Relaxed structures: Ti3V3C2N4

Biaxial strain was applied to Ti3V3C2N4 in the (001) plane. Positive strain is tensile. Indices refer to the conventional cell of the ordered crystal (C2/m). The atoms and the rest of the lattice relaxed, so that the only stress is the imposed one.

Ti3V3C2N4 (C2/m), relaxed in r2SCAN (VASP):
{"group": "C2/m", "cell": {"a": 9.887, "b": 2.97, "c": 8.363, "beta": 114.81}, "sites": [["C", "4i", 0.0015, 0.5, 0.7537], ["N", "4i", 0.1662, 0, 0.5859], ["N", "4i", 0.1669, 0, 0.0803], ["Ti", "2d", 0, 0.5, 0.5], ["Ti", "4i", 0.1642, 0, 0.3231], ["V", "2b", 0, 0.5, 0], ["V", "4i", 0.1523, 0, 0.8367]]}

Ti3V3C2N4 (C2/m), -2.4% biaxial strain in the (001) plane, relaxed in PBE (VASP):
{"group": "C2/m", "cell": {"a": 9.666, "b": 2.904, "c": 8.424, "beta": 113.76}, "sites": [["C", "4i", 0.0025, 0.5, 0.7545], ["N", "4i", 0.1663, 0, 0.5852], ["N", "4i", 0.1669, 0, 0.0804], ["Ti", "2d", 0, 0.5, 0.5], ["Ti", "4i", 0.1653, 0, 0.3244], ["V", "2b", 0, 0.5, 0], ["V", "4i", 0.1565, 0, 0.8379]]}

Ti3V3C2N4 (C2/m), -1.2% biaxial strain in the (001) plane, relaxed in PBE (VASP):
{"group": "C2/m", "cell": {"a": 9.785, "b": 2.94, "c": 8.401, "beta": 114.32}, "sites": [["C", "4i", 0.0023, 0.5, 0.7543], ["N", "4i", 0.1664, 0, 0.5856], ["N", "4i", 0.1668, 0, 0.0802], ["Ti", "2d", 0, 0.5, 0.5], ["Ti", "4i", 0.1648, 0, 0.3242], ["V", "2b", 0, 0.5, 0], ["V", "4i", 0.1551, 0, 0.8372]]}

Ti3V3C2N4 (C2/m), +1.2% biaxial strain in the (001) plane, relaxed in PBE (VASP):
{"group": "C2/m", "cell": {"a": 10.022, "b": 3.011, "c": 8.354, "beta": 115.2}, "sites": [["C", "4i", 0.0014, 0.5, 0.7538], ["N", "4i", 0.1663, 0, 0.0796], ["N", "4i", 0.1664, 0, 0.5868], ["Ti", "2d", 0, 0.5, 0.5], ["Ti", "4i", 0.1638, 0, 0.3234], ["V", "2b", 0, 0.5, 0], ["V", "4i", 0.1511, 0, 0.8352]]}

Ti3V3C2N4 (C2/m), +2.4% biaxial strain in the (001) plane, relaxed in PBE (VASP):
{"group": "C2/m", "cell": {"a": 10.141, "b": 3.047, "c": 8.328, "beta": 115.53}, "sites": [["C", "4i", 0.0007, 0.5, 0.7535], ["N", "4i", 0.1659, 0, 0.079], ["N", "4i", 0.1664, 0, 0.5876], ["Ti", "2d", 0, 0.5, 0.5], ["Ti", "4i", 0.1633, 0, 0.323], ["V", "2b", 0, 0.5, 0], ["V", "4i", 0.1485, 0, 0.8339]]}

Ti3V3C2N4 (C2/m), +2.4% biaxial strain in the (001) plane, relaxed in r2SCAN (VASP):
{"group": "C2/m", "cell": {"a": 10.124, "b": 3.041, "c": 8.313, "beta": 115.53}, "sites": [["C", "4i", 0.0003, 0.5, 0.753], ["N", "4i", 0.1661, 0, 0.5874], ["N", "4i", 0.1662, 0, 0.0792], ["Ti", "2d", 0, 0.5, 0.5], ["Ti", "4i", 0.1633, 0, 0.3223], ["V", "2b", 0, 0.5, 0], ["V", "4i", 0.1477, 0, 0.8344]]}

Ti3V3C2N4 (C2/m), +2.4% biaxial strain in the (001) plane, other dimensions held, relaxed in PBE (VASP):
{"group": "C2/m", "cell": {"a": 10.141, "b": 3.047, "c": 8.414, "beta": 115.33}, "sites": [["C", "4i", 0.0005, 0.5, 0.7536], ["N", "4i", 0.1658, 0, 0.0787], ["N", "4i", 0.166, 0, 0.5875], ["Ti", "2d", 0, 0.5, 0.5], ["Ti", "4i", 0.1641, 0, 0.322], ["V", "2b", 0, 0.5, 0], ["V", "4i", 0.1481, 0, 0.8349]]}
